Relaxed structures: Ga2AlN3

In Ga2AlN3, one N atom in 18 (site 3 of 6) was replaced by C or P. All runs used one cell of 36 atoms, in which the atoms and the lattice relaxed.

C substituting for N (site 3 of 6) in Ga2AlN3 (Cm), 1 in 18, spin-polarized, relaxed in PBE (VASP):
36
Lattice="-5.8883 4.7794 0.0006 5.8883 4.7794 -0.0006 1.9938 0 -7.3372" pbc="T T T"
Ga 5.15 3.186 -6.914
Ga -0.749 4.77 -6.913
Ga 5.139 6.382 -6.913
Al 2.446 1.59 -6.516
Al 2.446 4.782 -6.516
Al 2.433 7.966 -6.472
N 3.382 3.186 -5.984
N -2.497 4.784 -5.969
N 3.391 6.368 -5.969
N 0.743 1.591 -5.632
N 0.743 4.781 -5.632
N 0.725 7.966 -5.6
Ga 0.584 3.186 -4.5
Ga 6.461 4.784 -4.482
Ga 0.572 6.368 -4.482
Al 3.734 3.186 -4.097
Al -2.15 4.778 -4.093
Al 3.738 6.374 -4.093
N -1.194 3.186 -3.599
N 4.679 4.787 -3.604
N -1.209 6.365 -3.604
N 2.043 3.186 -3.182
N -3.829 4.788 -3.196
N 2.059 6.363 -3.197
Ga 1.865 1.587 -2.054
Ga 1.865 4.786 -2.054
Ga 1.859 7.966 -2.049
Ga -0.862 3.186 -1.645
Ga 5.006 4.776 -1.634
Ga -0.883 6.376 -1.633
N 0.15 1.6 -1.076
N 0.15 4.772 -1.076
C 0.156 7.966 -1.084
N -2.575 3.186 -0.71
N 3.266 4.791 -0.7
N -2.622 6.361 -0.699

P substituting for N (site 3 of 6) in Ga2AlN3 (Cm), 1 in 18, relaxed in PBE (VASP):
36
Lattice="-5.9385 4.8359 -0.0018 5.9385 4.8359 0.0018 2.0078 0 -7.4024" pbc="T T T"
Ga 5.199 3.224 -6.981
Ga -0.769 4.81 -6.97
Ga 5.17 6.474 -6.968
Al 2.464 1.61 -6.575
Al 2.464 4.837 -6.575
Al 2.473 8.06 -6.302
N 3.41 3.224 -6.038
N -2.513 4.85 -6
N 3.425 6.433 -5.998
N 0.745 1.609 -5.682
N 0.745 4.839 -5.682
N 0.702 8.06 -5.597
Ga 0.597 3.224 -4.546
Ga 6.508 4.854 -4.505
Ga 0.57 6.43 -4.507
Al 3.762 3.224 -4.133
Al -2.146 4.854 -4.149
Al 3.792 6.43 -4.147
N 4.706 4.857 -3.66
N -1.232 6.427 -3.662
N -1.211 3.224 -3.632
N -3.83 4.874 -3.26
N 2.109 6.41 -3.258
N 2.061 3.224 -3.205
Ga 2.102 8.06 -2.191
Ga 1.858 1.603 -2.074
Ga 1.858 4.845 -2.074
Ga 4.928 5.014 -1.698
Ga -1.011 6.27 -1.7
Ga -0.824 3.224 -1.646
N 0.147 1.646 -1.085
N 0.147 4.802 -1.085
P 0.15 8.06 -1.111
N -2.547 3.224 -0.714
N 3.241 4.873 -0.689
N -2.698 6.41 -0.691
